Relaxed structures: TaPd3Si5

In TaPd3Si5, every Ta atom was replaced by Ti, Zr or Hf. Each began in the structure of TaPd3Si5, and the atoms and the lattice relaxed within its symmetry.

TaPd3Si5 (Imm2), relaxed in mBEEF (VASP):
{"group": "Imm2", "cell": {"a": 4.045, "b": 12.953, "c": 5.569}, "sites": [["Pd", "2b", 0, 0.5, 0.9859], ["Pd", "4d", 0, 0.176, 0.0047], ["Si", "2a", 0, 0, 0.2343], ["Si", "4d", 0, 0.3331, 0.7614], ["Si", "4d", 0, 0.3408, 0.242], ["Ta", "2a", 0, 0, 0.7635]]}

TiPd3Si5 (Imm2), relaxed in PBEsol (VASP):
{"group": "Imm2", "cell": {"a": 4.063, "b": 12.398, "c": 5.727}, "sites": [["Pd", "2b", 0, 0.5, 0.01], ["Pd", "4d", 0, 0.1701, 0.9954], ["Si", "2a", 0, 0, 0.7577], ["Si", "4d", 0, 0.3318, 0.2455], ["Si", "4d", 0, 0.3375, 0.749], ["Ti", "2a", 0, 0, 0.2524]]}

TiPd3Si5 (Imm2), relaxed in mBEEF (VASP):
{"group": "Imm2", "cell": {"a": 4.066, "b": 12.361, "c": 5.706}, "sites": [["Pd", "2b", 0, 0.5, 0.9865], ["Pd", "4d", 0, 0.1711, 0.0063], ["Si", "2a", 0, 0, 0.2424], ["Si", "4d", 0, 0.3316, 0.754], ["Si", "4d", 0, 0.3376, 0.252], ["Ti", "2a", 0, 0, 0.7464]]}

ZrPd3Si5 (Imm2), relaxed in PBEsol (VASP):
{"group": "Imm2", "cell": {"a": 4.082, "b": 12.453, "c": 5.953}, "sites": [["Pd", "2b", 0, 0.5, 0.027], ["Pd", "4d", 0, 0.1739, 0.99], ["Si", "2a", 0, 0, 0.7638], ["Si", "4d", 0, 0.3308, 0.246], ["Si", "4d", 0, 0.3345, 0.7418], ["Zr", "2a", 0, 0, 0.2535]]}

ZrPd3Si5 (Imm2), relaxed in mBEEF (VASP):
{"group": "Imm2", "cell": {"a": 4.096, "b": 12.453, "c": 5.901}, "sites": [["Pd", "2b", 0, 0.5, 0.9694], ["Pd", "4d", 0, 0.175, 0.0115], ["Si", "2a", 0, 0, 0.2375], ["Si", "4d", 0, 0.3306, 0.7534], ["Si", "4d", 0, 0.3345, 0.2587], ["Zr", "2a", 0, 0, 0.7459]]}

HfPd3Si5 (Imm2), relaxed in PBEsol (VASP):
{"group": "Imm2", "cell": {"a": 4.103, "b": 12.475, "c": 5.878}, "sites": [["Hf", "2a", 0, 0, 0.7474], ["Pd", "2b", 0, 0.5, 0.9785], ["Pd", "4d", 0, 0.1729, 0.0081], ["Si", "2a", 0, 0, 0.239], ["Si", "4d", 0, 0.3312, 0.753], ["Si", "4d", 0, 0.3353, 0.2564]]}

HfPd3Si5 (Imm2), relaxed in mBEEF (VASP):
{"group": "Imm2", "cell": {"a": 4.103, "b": 12.454, "c": 5.834}, "sites": [["Hf", "2a", 0, 0, 0.7471], ["Pd", "2b", 0, 0.5, 0.9765], ["Pd", "4d", 0, 0.1735, 0.0092], ["Si", "2a", 0, 0, 0.2398], ["Si", "4d", 0, 0.3311, 0.753], ["Si", "4d", 0, 0.3356, 0.2561]]}
